Monoclinic CoNi7SiGe7 from first principles

The starting structure is that of NiGe (Pnma), with 1/8 of the Ge replaced by Si and 1/8 of the Ni replaced by Co in one ordered arrangement.

How was it computed?
Structure relaxed by PBEsol in the program VASP. Relaxed separately: the machine-learned potential PET-OMat-S.

Computing times, on virtual CPUs of a shared server
Method | k-points | One run
PBEsol (VASP) | 6×6×6 | 3.8 min on 12 CPUs
r2SCAN+rVV10 (VASP) | 6×6×6 | 8.8 min on 8 CPUs
PET-OMat-S | n/a | under 1 s on 1 CPU
One run is the wall time to compute the 16-atom cell from scratch, at fixed geometry with those k-points, plus any analysis of its bands, orbitals and charges, which differs between methods.

The density of states is a broadened average over interpolated bands, and can be 20% or more from the value at the Fermi level itself. The properties listed below are for a state with no moment on Co or Ni. A review of the runs doubts the density of states, as the average over energy may be far from the value at the Fermi level itself, and can even change the other way.

Where are the atoms?
Monoclinic, Cm (No. 8), with a = 10.589 Å, b = 6.769 Å, c = 5.757 Å, β = 90.0°
Si 2a (0.2836, 0, 0.575)
Co 2a (0.3714, 0, 0.195)
Ni 4b (0.1308, 0.242, 0.688), 2a (0.6231, 0, 0.309), 4b (0.3762, 0.242, 0.806), 2a (0.8705, 0, 0.190), 2a (0.1215, 0, 0.319)
Ge 4b (0.2205, 0.245, 0.088), 2a (0.5313, 0, 0.915), 4b (0.4680, 0.247, 0.415), 2a (0.7799, 0, 0.589), 2a (0.0276, 0, 0.914)

What does the calculation predict?
Property | Method and value
Formation energy (eV/atom) | PBEsol gives −0.398, PET-OMat-S gives −0.308
Volume per atom (Å³) | PBEsol gives 12.90, PET-OMat-S gives 13.39
Bulk modulus (GPa) | PET-OMat-S gives 140
Density of states within 0.4 eV of E_F (states/eV per atom) | PBEsol gives 0.32

It has no band gap in PBEsol.

What is known of its stability?
At 0 K, PET-OMat-S finds no imaginary vibration at the zone centre.